Relaxed structures: YGaO3

In YGaO3, one Ga atom in 6 was replaced by C or Re. All runs used one cell of 30 atoms, in which the atoms and the lattice relaxed.

C substituting for Ga in YGaO3 (P63cm), 1 in 6, spin-polarized, relaxed in r2SCAN:
30
Lattice="6.1695 0 0.0466 -3.0848 5.3696 -0.0233 0.0887 0 11.5411" pbc="T T T"
Y 6.155 0 0.072
Y 2.973 1.726 0.379
Y -0.112 3.643 0.355
O 1.866 0 1.002
O 2.04 3.579 1.337
O 5.124 1.79 1.36
O 3.141 1.124 3.2
Ga 5.148 1.624 3.212
Ga 2.063 3.745 3.189
O 0.056 4.246 3.176
O 5.977 0 3.527
C 2.841 0 3.733
O 2.332 0 4.941
O -1.059 1.993 5.037
O 2.026 3.376 5.06
Y 6.186 0 5.784
Y 3.171 1.862 6.31
Y 0.086 3.507 6.287
O 4.305 0 7.011
O 1.017 1.609 7.01
O -2.068 3.761 6.986
O 3.143 1.794 8.692
O 0.059 3.575 8.669
Ga 4.2 0 8.916
Ga 1.071 1.764 8.906
Ga 4.156 3.606 8.93
O 6.238 0 9.164
O 1.088 1.944 10.747
O 4.07 0 10.771
O 4.173 3.426 10.77

C substituting for Ga in YGaO3 (P63cm), 1 in 6, spin-polarized, relaxed in PBEsol:
30
Lattice="6.1609 0 0.0401 -3.0804 5.3481 -0.0201 0.0766 0 11.5141" pbc="T T T"
Y 0 0 0.016
Y 2.971 1.713 0.381
Y -0.11 3.635 0.361
O 1.862 0 1.008
O 5.127 1.803 1.381
O 2.047 3.545 1.361
O 0.035 4.219 3.143
O 3.115 1.129 3.163
Ga 5.118 1.596 3.206
Ga 2.038 3.752 3.186
O 5.999 0 3.526
C 2.817 0 3.705
O 2.323 0 4.917
O -1.07 2.005 4.999
O 2.01 3.343 5.019
Y 6.17 0 5.777
Y 3.156 1.851 6.295
Y 0.075 3.497 6.275
O 4.291 0 6.95
O -2.071 3.743 6.938
O 1.01 1.605 6.958
O 0.051 3.562 8.644
O 3.131 1.786 8.664
Ga 4.186 0 8.899
Ga 1.063 1.764 8.889
Ga 4.144 3.585 8.909
O 0.064 0 9.103
O 4.067 0 10.784
O 1.079 1.937 10.754
O 4.159 3.411 10.774

C substituting for Ga in YGaO3 (P63cm), 1 in 6, spin-polarized, relaxed in r2SCAN+rVV10:
30
Lattice="6.143 0 0.0477 -3.0715 5.3435 -0.0238 0.0904 0 11.5292" pbc="T T T"
Y 6.123 0 0.073
Y 2.959 1.717 0.389
Y -0.113 3.626 0.366
O 1.848 0 1.018
O 2.033 3.569 1.335
O 5.105 1.775 1.359
O 3.124 1.125 3.184
Ga 5.136 1.624 3.208
Ga 2.064 3.719 3.184
O 0.053 4.219 3.16
O 5.966 0 3.52
C 2.827 0 3.718
O 2.328 0 4.931
O -1.055 1.987 5.028
O 2.016 3.356 5.052
Y 6.163 0 5.773
Y 3.158 1.851 6.305
Y 0.086 3.493 6.281
O 4.291 0 7.005
O 1.012 1.597 7.004
O -2.059 3.747 6.98
O 3.131 1.786 8.685
O 0.06 3.558 8.661
Ga 4.181 0 8.91
Ga 1.067 1.757 8.9
Ga 4.139 3.587 8.924
O 6.209 0 9.159
O 1.087 1.937 10.739
O 4.045 0 10.763
O 4.159 3.406 10.762

Re substituting for Ga in YGaO3 (P63cm), 1 in 6, spin-polarized, relaxed in r2SCAN:
30
Lattice="6.1087 0.0263 -0.0146 -3.0318 5.2563 0.0016 -0.028 -0.0127 11.6686" pbc="T T T"
Y 3.086 1.794 0.402
Y 0.026 3.507 0.51
O 1.865 0.069 1.229
O 5.18 1.619 1.274
O 2.146 3.65 1.286
O 3.183 1.824 2.961
O 0.061 3.404 2.965
Re 1.867 0.275 3.212
Ga -0.971 1.773 3.204
Ga 1.99 3.468 3.199
O 2.937 5.179 3.479
O 4.996 1.894 5.088
O 1.94 3.349 5.105
O 2.118 0.045 5.177
Y 3.01 5.263 5.878
Y -0.024 3.494 6.312
Y 3.025 1.775 6.362
O 0.904 1.62 7.174
O 3.978 3.653 7.151
O 1.155 5.255 7.154
O 3.031 1.771 8.845
O -0.028 3.521 8.818
Ga 0.982 1.774 9.042
Ga -2.04 3.504 9.045
Ga 0.989 5.258 9.036
O 6.066 0.018 9.269
O 1.057 1.901 10.9
O -1.95 3.369 10.914
O 0.851 5.243 10.903
Y 6.062 0.018 11.627

Re substituting for Ga in YGaO3 (P63cm), 1 in 6, spin-polarized, relaxed in PBEsol:
30
Lattice="6.0883 0.0281 -0.0079 -3.0201 5.2382 -0.0023 -0.0153 -0.014 11.6165" pbc="T T T"
Y 3.074 1.79 0.423
Y 0.02 3.501 0.521
O 1.832 0.081 1.247
O -0.919 1.592 1.268
O 2.133 3.629 1.277
O 3.211 1.772 2.949
O 0.02 3.469 2.956
Re 1.835 0.34 3.2
Ga -0.891 1.759 3.19
Ga 1.961 3.402 3.191
O 2.963 5.102 3.462
O 2.125 0.06 5.126
O 4.995 1.882 5.08
O 1.939 3.336 5.102
Y 3.012 5.244 5.838
Y 3.029 1.773 6.336
Y -0.012 3.48 6.279
O 0.912 1.61 7.131
O 3.977 3.648 7.106
O 1.162 5.236 7.105
O 3.036 1.77 8.794
O -0.019 3.511 8.763
Ga 0.989 1.768 9.004
Ga -2.024 3.492 9.003
Ga 0.996 5.241 8.995
O 6.048 0.017 9.243
O 1.066 1.893 10.865
O -1.932 3.357 10.88
O 0.849 5.226 10.871
Y 6.044 0.018 11.583

Re substituting for Ga in YGaO3 (P63cm), 1 in 6, spin-polarized, relaxed in r2SCAN+rVV10:
30
Lattice="6.0867 0.0277 -0.0143 -3.0195 5.235 0.0007 -0.0275 -0.0145 11.6573" pbc="T T T"
Y 3.076 1.788 0.407
Y 0.026 3.495 0.509
O 1.854 0.07 1.228
O 5.167 1.612 1.275
O 2.139 3.64 1.286
O 3.174 1.82 2.955
O 0.051 3.405 2.964
Re 1.862 0.272 3.209
Ga -0.965 1.766 3.202
Ga 1.981 3.454 3.195
O 2.924 5.158 3.475
O 4.976 1.89 5.083
O 1.931 3.33 5.098
O 2.116 0.042 5.17
Y 3.002 5.241 5.866
Y -0.023 3.478 6.307
Y 3.016 1.766 6.356
O 3.964 3.642 7.144
O 1.157 5.232 7.147
O 0.901 1.607 7.166
O 3.022 1.764 8.836
O -0.027 3.505 8.809
Ga 0.98 1.764 9.033
Ga -2.032 3.488 9.036
Ga 0.989 5.236 9.026
O 6.044 0.019 9.26
O 1.058 1.894 10.889
O -1.939 3.35 10.903
O 0.846 5.221 10.892
Y 6.041 0.017 11.613
